Relaxed structures: Ga5As3Sb2

Hydrostatic pressure was applied to Ga5As3Sb2. The atoms and the lattice relaxed at each pressure.

Ga5As3Sb2 (R3m), relaxed in PBE:
{"group": "R3m", "cell": {"a": 4.201, "c": 51.465}, "sites": [["As", "3a", 0, 0, 0.4515], ["As", "3a", 0, 0, 0.65], ["As", "3a", 0, 0, 0.8485], ["Ga", "3a", 0, 0, 0.197], ["Ga", "3a", 0, 0, 0.4032], ["Ga", "3a", 0, 0, 0.6017], ["Ga", "3a", 0, 0, 0.7999], ["Ga", "3a", 0, 0, 0.9985], ["Sb", "3a", 0, 0, 0.0507], ["Sb", "3a", 0, 0, 0.2492]]}

Ga5As3Sb2 (R3m), at 2 GPa, relaxed in PBE:
{"group": "R3m", "cell": {"a": 4.151, "c": 50.887}, "sites": [["As", "3a", 0, 0, 0.1515], ["As", "3a", 0, 0, 0.35], ["As", "3a", 0, 0, 0.5485], ["Ga", "3a", 0, 0, 0.0016], ["Ga", "3a", 0, 0, 0.2001], ["Ga", "3a", 0, 0, 0.3983], ["Ga", "3a", 0, 0, 0.5967], ["Ga", "3a", 0, 0, 0.8031], ["Sb", "3a", 0, 0, 0.7509], ["Sb", "3a", 0, 0, 0.9494]]}

Ga5As3Sb2 (R3m), at 4 GPa, relaxed in PBE:
{"group": "R3m", "cell": {"a": 4.109, "c": 50.392}, "sites": [["As", "3a", 0, 0, 0.4516], ["As", "3a", 0, 0, 0.6501], ["As", "3a", 0, 0, 0.8485], ["Ga", "3a", 0, 0, 0.1969], ["Ga", "3a", 0, 0, 0.4033], ["Ga", "3a", 0, 0, 0.6017], ["Ga", "3a", 0, 0, 0.7999], ["Ga", "3a", 0, 0, 0.9984], ["Sb", "3a", 0, 0, 0.0505], ["Sb", "3a", 0, 0, 0.249]]}

Ga5As3Sb2 (R3m), at 6 GPa, relaxed in PBE:
{"group": "R3m", "cell": {"a": 4.072, "c": 49.964}, "sites": [["As", "3a", 0, 0, 0.1515], ["As", "3a", 0, 0, 0.3499], ["As", "3a", 0, 0, 0.5483], ["Ga", "3a", 0, 0, 0.0016], ["Ga", "3a", 0, 0, 0.2001], ["Ga", "3a", 0, 0, 0.3982], ["Ga", "3a", 0, 0, 0.5966], ["Ga", "3a", 0, 0, 0.8032], ["Sb", "3a", 0, 0, 0.7511], ["Sb", "3a", 0, 0, 0.9495]]}
